YSc5C4 (C2/m)

YSc5C4 was modelled from Y3C2 (P-3m1) by replacing 83.3% of the Y by Sc in an ordered pattern.

We optimised the atoms and lattice with plane-wave r2SCAN, keeping the symmetry. For comparison we relaxed it with the hybrid HISS and PBEsol.

Computing times, on virtual CPUs of a shared AMD EPYC server
Method | k-points | One run
r2SCAN | 9×9×9 | 3.8 min on 1 CPU
PBEsol | 9×9×9 | 2.5 min on 1 CPU
r2SCAN (second run) | 9×9×9 | 2.4 min on 1 CPU
HISS | 9×9×9 | 1.9 min on 16 CPUs
One run is the wall time to compute the 10-atom cell from scratch, at fixed geometry with those k-points, plus any analysis of its bands, orbitals and charges, which differs between methods.

The formation energy's elemental references include diamond-cubic C. HISS tends to make a metal's bands too wide and its moments too large, so a GGA is often nearer to measurement. HISS is a doubly range-separated hybrid on PBE, with exact exchange only at middle range. The density of states is a broadened average over interpolated bands, and can be 20% or more from the value at the Fermi level itself.

The crystal is monoclinic (C2/m). Its primitive cell in JSON:
{"lattice_angstrom": [[-1.7099, 2.9617, 0.0], [-5.1405, -2.9679, -0.0163], [3.4452, 0.0146, 8.615]], "species": ["C", "C", "C", "C", "Sc", "Sc", "Sc", "Sc", "Sc", "Y"], "fractional": [[0.9077, 0.2382, 0.8154], [0.413, 0.7515, 0.8259], [0.0923, 0.7618, 0.1846], [0.587, 0.2485, 0.1741], [0.0, 0.0, 0.0], [0.6485, 0.9858, 0.297], [0.1476, 0.4772, 0.2951], [0.3515, 0.0142, 0.703], [0.8524, 0.5228, 0.7049], [0.5, 0.5, 0.0]]}

Formation energy (eV/atom): r2SCAN gives −0.600, PBEsol gives −0.440
Volume per atom (Å³): r2SCAN gives 17.47, HISS gives 17.61, PBEsol gives 16.86
Bulk modulus (GPa): PBEsol gives 68
Density of states within 0.4 eV of E_F (states/eV per atom): r2SCAN gives 0.38, HISS gives 0.22, PBEsol gives 0.50

It has no band gap in r2SCAN. It has none in HISS either. The machine-learned potential PET-MAD-S 1.6 has no result, as it relaxes the crystal to another structure.

At 0 K, r2SCAN finds no imaginary vibration at the zone centre. Its r2SCAN energy of mixing from Y3C2 and Sc3C2 in the P-3m1 structure is +33 meV/atom.